Relaxed structures: LaYPd4Al2

One point defect at a time was put into LaYPd4Al2: Y-on-Pd antisite (11-fold site); Pd vacancy (10-fold site); Pd interstitial. The perfect cell has 32 atoms. Its lattice was held, and the atoms relaxed.

LaYPd4Al2 (P-6m2), relaxed in PBEsol (VASP):
{"group": "P-6m2", "cell": {"a": 4.362, "c": 9.301}, "sites": [["Al", "2h", "1/3", "2/3", 0.2637], ["La", "1a", 0, 0, 0], ["Pd", "2g", 0, 0, 0.333], ["Pd", "2i", "2/3", "1/3", 0.187], ["Y", "1f", "2/3", "1/3", 0.5]]}

A neutral Y-on-Pd antisite (11-fold site) in LaYPd4Al2 (P-6m2), 32-atom cell, relaxed in r2SCAN (VASP):
{"group": "P3m1", "cell": {"a": 8.775, "c": 9.472}, "sites": [["Al", "1b", "1/3", "2/3", 0.2599], ["Al", "1b", "1/3", "2/3", 0.7543], ["Al", "3d", 0.3299, 0.1649, 0.728], ["Al", "3d", 0.3573, 0.1787, 0.2458], ["La", "1a", 0, 0, 0.9907], ["La", "3d", 0.004, 0.502, 0.9993], ["Pd", "1a", 0, 0, 0.6515], ["Pd", "1c", "2/3", "1/3", 0.1721], ["Pd", "1c", "2/3", "1/3", 0.8111], ["Pd", "3d", 0.1616, 0.3233, 0.2004], ["Pd", "3d", 0.1645, 0.329, 0.8122], ["Pd", "3d", 0.5002, 0.0003, 0.3294], ["Pd", "3d", 0.5014, 0.0028, 0.6769], ["Y", "1a", 0, 0, 0.3525], ["Y", "1c", "2/3", "1/3", 0.4966], ["Y", "3d", 0.1868, 0.3736, 0.5118]]}

A neutral Y-on-Pd antisite (11-fold site) in LaYPd4Al2 (P-6m2), 32-atom cell, relaxed in PBEsol (VASP):
{"group": "P3m1", "cell": {"a": 8.724, "c": 9.301}, "sites": [["Al", "1b", "1/3", "2/3", 0.2566], ["Al", "1b", "1/3", "2/3", 0.7547], ["Al", "3d", 0.3307, 0.1654, 0.7283], ["Al", "3d", 0.356, 0.178, 0.2468], ["La", "1a", 0, 0, 0.9922], ["La", "3d", 0.0035, 0.5018, 0.9993], ["Pd", "1a", 0, 0, 0.6554], ["Pd", "1c", "2/3", "1/3", 0.1705], ["Pd", "1c", "2/3", "1/3", 0.8144], ["Pd", "3d", 0.0002, 0.5001, 0.3306], ["Pd", "3d", 0.1623, 0.3245, 0.1958], ["Pd", "3d", 0.1648, 0.3295, 0.8152], ["Pd", "3d", 0.5011, 0.0023, 0.6755], ["Y", "1a", 0, 0, 0.3539], ["Y", "1c", "2/3", "1/3", 0.4968], ["Y", "3d", 0.1858, 0.3717, 0.5104]]}

A neutral Pd vacancy (10-fold site) in LaYPd4Al2 (P-6m2), 32-atom cell, relaxed in r2SCAN (VASP):
{"group": "P3m1", "cell": {"a": 8.775, "c": 9.472}, "sites": [["Al", "1c", "2/3", "1/3", 0.2518], ["Al", "1c", "2/3", "1/3", 0.7431], ["Al", "3d", 0.1677, 0.3353, 0.7348], ["Al", "3d", 0.17, 0.3401, 0.2745], ["La", "1b", "1/3", "2/3", 0.0031], ["La", "3d", 0.3289, 0.1644, 0.9982], ["Pd", "1a", 0, 0, 0.8045], ["Pd", "1b", "1/3", "2/3", 0.3402], ["Pd", "1b", "1/3", "2/3", 0.6667], ["Pd", "3d", 0.0001, 0.5001, 0.8128], ["Pd", "3d", 0.0015, 0.5007, 0.1899], ["Pd", "3d", 0.3281, 0.1641, 0.3236], ["Pd", "3d", 0.3336, 0.1668, 0.6693], ["Y", "1a", 0, 0, 0.4904], ["Y", "3d", 0.5034, 0.0069, 0.5014]]}

A neutral Pd vacancy (10-fold site) in LaYPd4Al2 (P-6m2), 32-atom cell, relaxed in PBEsol (VASP):
{"group": "P3m1", "cell": {"a": 8.724, "c": 9.301}, "sites": [["Al", "1c", "2/3", "1/3", 0.2504], ["Al", "1c", "2/3", "1/3", 0.7453], ["Al", "3d", 0.168, 0.3361, 0.7341], ["Al", "3d", 0.1694, 0.3388, 0.2741], ["La", "1b", "1/3", "2/3", 0.003], ["La", "3d", 0.3259, 0.1629, 0.9991], ["Pd", "1a", 0, 0, 0.8035], ["Pd", "1b", "1/3", "2/3", 0.3398], ["Pd", "1b", "1/3", "2/3", 0.6656], ["Pd", "3d", 0.0014, 0.5007, 0.186], ["Pd", "3d", 0.3303, 0.1652, 0.3257], ["Pd", "3d", 0.334, 0.167, 0.6686], ["Pd", "3d", 0.5, 0.0001, 0.8164], ["Y", "1a", 0, 0, 0.4899], ["Y", "3d", 0.5036, 0.0072, 0.5012]]}

A neutral Pd interstitial in LaYPd4Al2 (P-6m2), 32-atom cell, relaxed in r2SCAN (VASP):
{"group": "P-6m2", "cell": {"a": 8.775, "c": 9.472}, "sites": [["Al", "2h", "1/3", "2/3", 0.2608], ["Al", "6n", 0.3404, 0.1702, 0.2375], ["La", "1b", 0, 0, 0.5], ["La", "3k", 0.5003, 0.0006, 0.5], ["Pd", "1c", "1/3", "2/3", 0], ["Pd", "2g", 0, 0, 0.1865], ["Pd", "2i", "2/3", "1/3", 0.3071], ["Pd", "6n", 0.0032, 0.5016, 0.1622], ["Pd", "6n", 0.1665, 0.333, 0.3124], ["Y", "1e", "2/3", "1/3", 0], ["Y", "3j", 0.1508, 0.3015, 0]]}

A neutral Pd interstitial in LaYPd4Al2 (P-6m2), 32-atom cell, relaxed in PBEsol (VASP):
{"group": "P-6m2", "cell": {"a": 8.724, "c": 9.301}, "sites": [["Al", "2h", "1/3", "2/3", 0.2651], ["Al", "6n", 0.3398, 0.1699, 0.2376], ["La", "1b", 0, 0, 0.5], ["La", "3k", 0.5012, 0.0024, 0.5], ["Pd", "1c", "1/3", "2/3", 0], ["Pd", "2g", 0, 0, 0.186], ["Pd", "2i", "2/3", "1/3", 0.3087], ["Pd", "6n", 0.0044, 0.5022, 0.1619], ["Pd", "6n", 0.1663, 0.3325, 0.3159], ["Y", "1e", "2/3", "1/3", 0], ["Y", "3j", 0.151, 0.302, 0]]}
